Relaxed structures: FeNi2S4

In FeNi2S4, every S atom was replaced by Se or Te. Each began in the structure of FeNi2S4, and the atoms and the lattice relaxed within its symmetry.

FeNi2Se4 (Fd-3m), relaxed in PBEsol (VASP):
{"group": "Fd-3m", "origin": 2, "cell": {"a": 9.778}, "sites": [["Fe", "8b", 0.125, 0.125, 0.625], ["Ni", "16c", 0, 0, 0], ["Se", "32e", 0.0056, 0.0056, 0.2444]]}

FeNi2Se4 (Fd-3m), held on the lattice of FeNi2S4, relaxed in PBEsol (VASP):
{"group": "Fd-3m", "origin": 2, "cell": {"a": 9.244}, "sites": [["Fe", "8b", 0.125, 0.125, 0.625], ["Ni", "16c", 0, 0, 0], ["Se", "32e", 0.0054, 0.0054, 0.2446]]}
